Relaxed structures: Ta2AsP

Biaxial strain was applied to Ta2AsP in the (001) plane. Positive strain is tensile. Indices refer to the conventional cell of the ordered crystal (Imm2). On the tetragonal axes of the simpler crystal in which P and As aren't told apart, (001) is of the type {001}. The atoms and the rest of the lattice relaxed, so that the only stress is the imposed one.

Ta2AsP (Imm2), relaxed in r2SCAN (VASP):
{"group": "Imm2", "cell": {"a": 3.365, "b": 3.402, "c": 11.577}, "sites": [["As", "2b", 0, 0.5, 0.0831], ["P", "2a", 0, 0, 0.8327], ["Ta", "2a", 0, 0, 0.2544], ["Ta", "2b", 0, 0.5, 0.495]]}

Ta2AsP (Imm2), -1% biaxial strain in the (001) plane, relaxed in r2SCAN (VASP):
{"group": "Imm2", "cell": {"a": 3.331, "b": 3.368, "c": 11.689}, "sites": [["As", "2a", 0, 0, 0.0836], ["P", "2b", 0, 0.5, 0.833], ["Ta", "2a", 0, 0, 0.4946], ["Ta", "2b", 0, 0.5, 0.2541]]}

Ta2AsP (Imm2), -1% biaxial strain in the (001) plane, relaxed in PBEsol (VASP):
{"group": "Imm2", "cell": {"a": 3.317, "b": 3.357, "c": 11.569}, "sites": [["As", "2a", 0, 0, 0.0835], ["P", "2b", 0, 0.5, 0.8327], ["Ta", "2a", 0, 0, 0.4948], ["Ta", "2b", 0, 0.5, 0.2543]]}

Ta2AsP (Imm2), -1% biaxial strain in the (001) plane, relaxed in PBE (GPAW):
{"group": "Imm2", "cell": {"a": 3.348, "b": 3.386, "c": 11.717}, "sites": [["As", "2b", 0, 0.5, 0.0836], ["P", "2a", 0, 0, 0.8328], ["Ta", "2a", 0, 0, 0.2543], ["Ta", "2b", 0, 0.5, 0.4945]]}

Ta2AsP (Imm2), -2% biaxial strain in the (001) plane, relaxed in r2SCAN (VASP):
{"group": "Imm2", "cell": {"a": 3.298, "b": 3.334, "c": 11.809}, "sites": [["As", "2b", 0, 0.5, 0.0842], ["P", "2a", 0, 0, 0.8334], ["Ta", "2a", 0, 0, 0.2537], ["Ta", "2b", 0, 0.5, 0.4941]]}

Ta2AsP (Imm2), -2% biaxial strain in the (001) plane, relaxed in PBEsol (VASP):
{"group": "Imm2", "cell": {"a": 3.283, "b": 3.323, "c": 11.695}, "sites": [["As", "2a", 0, 0, 0.0841], ["P", "2b", 0, 0.5, 0.8332], ["Ta", "2a", 0, 0, 0.4942], ["Ta", "2b", 0, 0.5, 0.2538]]}

Ta2AsP (Imm2), -2% biaxial strain in the (001) plane, relaxed in PBE (GPAW):
{"group": "Imm2", "cell": {"a": 3.314, "b": 3.352, "c": 11.842}, "sites": [["As", "2b", 0, 0.5, 0.0842], ["P", "2a", 0, 0, 0.8333], ["Ta", "2a", 0, 0, 0.2539], ["Ta", "2b", 0, 0.5, 0.4939]]}

Ta2AsP (Imm2), -3% biaxial strain in the (001) plane, relaxed in r2SCAN (VASP):
{"group": "Imm2", "cell": {"a": 3.264, "b": 3.3, "c": 11.935}, "sites": [["As", "2b", 0, 0.5, 0.0847], ["P", "2a", 0, 0, 0.8338], ["Ta", "2a", 0, 0, 0.2532], ["Ta", "2b", 0, 0.5, 0.4935]]}

Ta2AsP (Imm2), -3% biaxial strain in the (001) plane, relaxed in PBEsol (VASP):
{"group": "Imm2", "cell": {"a": 3.25, "b": 3.289, "c": 11.829}, "sites": [["As", "2a", 0, 0, 0.0848], ["P", "2b", 0, 0.5, 0.8337], ["Ta", "2a", 0, 0, 0.4935], ["Ta", "2b", 0, 0.5, 0.2533]]}

Ta2AsP (Imm2), -3% biaxial strain in the (001) plane, relaxed in PBE (GPAW):
{"group": "Imm2", "cell": {"a": 3.28, "b": 3.318, "c": 11.974}, "sites": [["As", "2a", 0, 0, 0.0849], ["P", "2b", 0, 0.5, 0.8337], ["Ta", "2a", 0, 0, 0.4933], ["Ta", "2b", 0, 0.5, 0.2534]]}

Ta2AsP (Imm2), -3% biaxial strain in the (001) plane, other dimensions held, relaxed in r2SCAN (VASP):
{"group": "Imm2", "cell": {"a": 3.264, "b": 3.3, "c": 11.577}, "sites": [["As", "2b", 0, 0.5, 0.0841], ["P", "2a", 0, 0, 0.8331], ["Ta", "2a", 0, 0, 0.2537], ["Ta", "2b", 0, 0.5, 0.4944]]}

Ta2AsP (Imm2), -3% biaxial strain in the (001) plane, other dimensions held, relaxed in PBEsol (VASP):
{"group": "Imm2", "cell": {"a": 3.25, "b": 3.289, "c": 11.452}, "sites": [["As", "2b", 0, 0.5, 0.084], ["P", "2a", 0, 0, 0.8328], ["Ta", "2a", 0, 0, 0.2539], ["Ta", "2b", 0, 0.5, 0.4946]]}

Ta2AsP (Imm2), -3% biaxial strain in the (001) plane, other dimensions held, relaxed in PBE (GPAW):
{"group": "Imm2", "cell": {"a": 3.28, "b": 3.318, "c": 11.601}, "sites": [["As", "2b", 0, 0.5, 0.0841], ["P", "2a", 0, 0, 0.8329], ["Ta", "2a", 0, 0, 0.2539], ["Ta", "2b", 0, 0.5, 0.4943]]}
